Relaxed structures: PbN3Cl

A uniaxial stress strained PbN3Cl along [001]. Positive strain is tensile. The atoms and the rest of the lattice relaxed, so that the only stress is the imposed one.

PbN3Cl (P21/m), +0.8% uniaxial strain along [001], relaxed in r2SCAN:
{"group": "P2_1/m", "cell": {"a": 5.413, "b": 4.229, "c": 7.659, "beta": 100.79}, "sites": [["Cl", "2e", 0.2614, 0.25, 0.5484], ["N", "2e", 0.1283, 0.75, 0.877], ["N", "2e", 0.3431, 0.75, 0.864], ["N", "2e", 0.4449, 0.25, 0.1448], ["Pb", "2e", 0.1682, 0.75, 0.2648]]}

PbN3Cl (P21/m), +0.8% uniaxial strain along [001], relaxed in PBEsol:
{"group": "P2_1/m", "cell": {"a": 5.376, "b": 4.162, "c": 7.609, "beta": 100.72}, "sites": [["Cl", "2e", 0.2614, 0.25, 0.5478], ["N", "2e", 0.1263, 0.75, 0.8769], ["N", "2e", 0.3427, 0.75, 0.8624], ["N", "2e", 0.4431, 0.25, 0.148], ["Pb", "2e", 0.1731, 0.75, 0.2658]]}

PbN3Cl (P21/m), +1.6% uniaxial strain along [001], relaxed in r2SCAN:
{"group": "P2_1/m", "cell": {"a": 5.409, "b": 4.21, "c": 7.72, "beta": 100.75}, "sites": [["Cl", "2e", 0.2612, 0.25, 0.548], ["N", "2e", 0.1279, 0.75, 0.8762], ["N", "2e", 0.3428, 0.75, 0.8634], ["N", "2e", 0.445, 0.25, 0.1452], ["Pb", "2e", 0.1697, 0.75, 0.2656]]}

PbN3Cl (P21/m), +1.6% uniaxial strain along [001], relaxed in PBEsol:
{"group": "P2_1/m", "cell": {"a": 5.372, "b": 4.144, "c": 7.67, "beta": 100.69}, "sites": [["Cl", "2e", 0.2612, 0.25, 0.5475], ["N", "2e", 0.1258, 0.75, 0.876], ["N", "2e", 0.3422, 0.75, 0.8618], ["N", "2e", 0.4433, 0.25, 0.1483], ["Pb", "2e", 0.1747, 0.75, 0.2666]]}

PbN3Cl (P21/m), +2.4% uniaxial strain along [001], relaxed in r2SCAN:
{"group": "P2_1/m", "cell": {"a": 5.406, "b": 4.192, "c": 7.78, "beta": 100.72}, "sites": [["Cl", "2e", 0.2611, 0.25, 0.5477], ["N", "2e", 0.1275, 0.75, 0.8751], ["N", "2e", 0.3425, 0.75, 0.8628], ["N", "2e", 0.4449, 0.25, 0.1455], ["Pb", "2e", 0.1712, 0.75, 0.2665]]}

PbN3Cl (P21/m), +2.4% uniaxial strain along [001], relaxed in PBEsol:
{"group": "P2_1/m", "cell": {"a": 5.37, "b": 4.128, "c": 7.73, "beta": 100.66}, "sites": [["Cl", "2e", 0.2611, 0.25, 0.5471], ["N", "2e", 0.1251, 0.75, 0.8749], ["N", "2e", 0.3417, 0.75, 0.8611], ["N", "2e", 0.4434, 0.25, 0.1485], ["Pb", "2e", 0.1761, 0.75, 0.2676]]}

PbN3Cl (P21/m), +2.4% uniaxial strain along [001], other dimensions held, relaxed in r2SCAN:
{"group": "P2_1/m", "cell": {"a": 5.42, "b": 4.247, "c": 7.78, "beta": 101.09}, "sites": [["Cl", "2e", 0.2606, 0.25, 0.5472], ["N", "2e", 0.128, 0.75, 0.8752], ["N", "2e", 0.3426, 0.75, 0.8628], ["N", "2e", 0.4456, 0.25, 0.1457], ["Pb", "2e", 0.1684, 0.75, 0.2661]]}

PbN3Cl (P21/m), +2.4% uniaxial strain along [001], other dimensions held, relaxed in PBEsol:
{"group": "P2_1/m", "cell": {"a": 5.384, "b": 4.18, "c": 7.73, "beta": 101.01}, "sites": [["Cl", "2e", 0.2605, 0.25, 0.5463], ["N", "2e", 0.1259, 0.75, 0.8748], ["N", "2e", 0.3419, 0.75, 0.8608], ["N", "2e", 0.4441, 0.25, 0.1494], ["Pb", "2e", 0.1748, 0.75, 0.2672]]}
